Relaxed structures: Pt3Ni5Si8

One point defect at a time was put into Pt3Ni5Si8: Si vacancy (site 2 of 6); Si-on-Ni antisite (site 2 of 4); Ni vacancy (site 4 of 4). The perfect cell has 32 atoms. Its lattice was held, and the atoms relaxed.

A neutral Si vacancy (site 2 of 6) in Pt3Ni5Si8 (Cm), 32-atom cell, relaxed in PBE:
31
Lattice="0 6.9045 0 -5.8173 -3.4522 5.3325 5.8452 -3.4522 5.363" pbc="T T T"
Si 1 1.855 0.955
Si 1 5.049 0.955
Si -1.992 0 1.871
Ni 0.351 0 2.627
Ni 0.319 3.452 2.628
Ni 2.566 -1.721 2.695
Ni 2.566 1.721 2.695
Si -0.984 -1.735 3.569
Si -0.984 1.735 3.569
Si 1.945 0 4.269
Si -3.853 3.452 4.326
Si 1.855 3.452 4.312
Pt 3.248 -1.728 5.348
Pt 3.248 1.728 5.348
Ni -0.28 3.452 5.28
Pt 5.552 -3.452 5.399
Pt -2.56 -1.707 5.404
Pt -0.258 0 5.353
Ni 5.461 0 5.379
Pt -2.56 1.707 5.404
Si 0.985 -1.815 6.401
Si 0.985 1.815 6.401
Si -1.884 -3.452 7.032
Si 3.936 0 7.087
Si -1.897 0 7.185
Ni 0.299 -3.452 7.96
Ni 2.6 -1.641 8.043
Ni 0.39 0 8.027
Ni 2.6 1.641 8.043
Si -0.869 -5.128 8.962
Si -0.869 -1.776 8.962

A neutral Si-on-Ni antisite (site 2 of 4) in Pt3Ni5Si8 (Cm), 32-atom cell, relaxed in PBE:
32
Lattice="0 6.9045 0 -5.8173 -3.4522 5.3325 5.8452 -3.4522 5.363" pbc="T T T"
Si 0.971 1.806 0.982
Si 0.941 5.096 1.045
Si -1.764 3.333 1.781
Si -1.795 0.113 1.877
Ni 0.45 0.034 2.621
Ni 0.428 3.41 2.638
Ni 2.498 1.748 2.682
Ni 2.542 5.158 2.704
Si -0.685 -1.758 3.615
Si -0.902 1.754 3.588
Si -3.932 3.368 4.237
Si 1.974 0.016 4.283
Si -4.051 0.093 4.296
Si 1.848 3.441 4.393
Pt -2.622 -1.724 5.225
Pt -0.271 0.01 5.344
Ni 5.505 -0.002 5.309
Ni -0.321 3.45 5.347
Pt 5.545 3.453 5.338
Pt 3.255 -1.712 5.37
Pt -2.568 1.743 5.364
Pt 3.208 1.719 5.412
Si 0.969 -1.801 6.407
Si 0.903 1.801 6.541
Si -1.974 -3.413 7.09
Si -1.954 -0.023 7.16
Ni 0.215 -3.374 7.987
Ni 0.289 -0.082 7.987
Si 2.839 1.696 8.031
Ni 2.573 -1.739 8.062
Si -0.96 -5.165 8.857
Si -1.075 -1.734 8.887

A neutral Ni vacancy (site 4 of 4) in Pt3Ni5Si8 (Cm), 32-atom cell, relaxed in PBE:
31
Lattice="0 6.9045 0 -5.8173 -3.4522 5.3325 5.8452 -3.4522 5.363" pbc="T T T"
Si 0.942 1.797 1.096
Si 0.942 5.107 1.096
Si -1.762 0 1.87
Ni 2.595 1.826 2.712
Ni 0.266 3.452 2.673
Ni 2.595 5.079 2.712
Si -0.936 -1.67 3.553
Si -0.936 1.67 3.553
Si 1.887 0 4.046
Si -3.842 3.452 4.208
Si -4.018 0 4.378
Si 1.85 3.452 4.371
Pt -0.231 0 5.298
Ni -0.315 3.452 5.331
Pt 5.598 -3.452 5.385
Pt -2.57 -1.756 5.357
Pt 3.253 -1.663 5.365
Ni 5.511 0 5.37
Pt 3.253 1.663 5.365
Pt -2.57 1.756 5.357
Si 0.984 -1.803 6.377
Si 0.984 1.803 6.377
Si -1.927 -3.452 7.126
Si 3.863 0 7.143
Si -1.834 0 7.156
Ni 0.326 -3.452 7.983
Ni 0.392 0 7.983
Ni 2.542 -5.089 8.056
Ni 2.542 -1.816 8.056
Si -0.917 -5.164 8.92
Si -0.917 -1.741 8.92
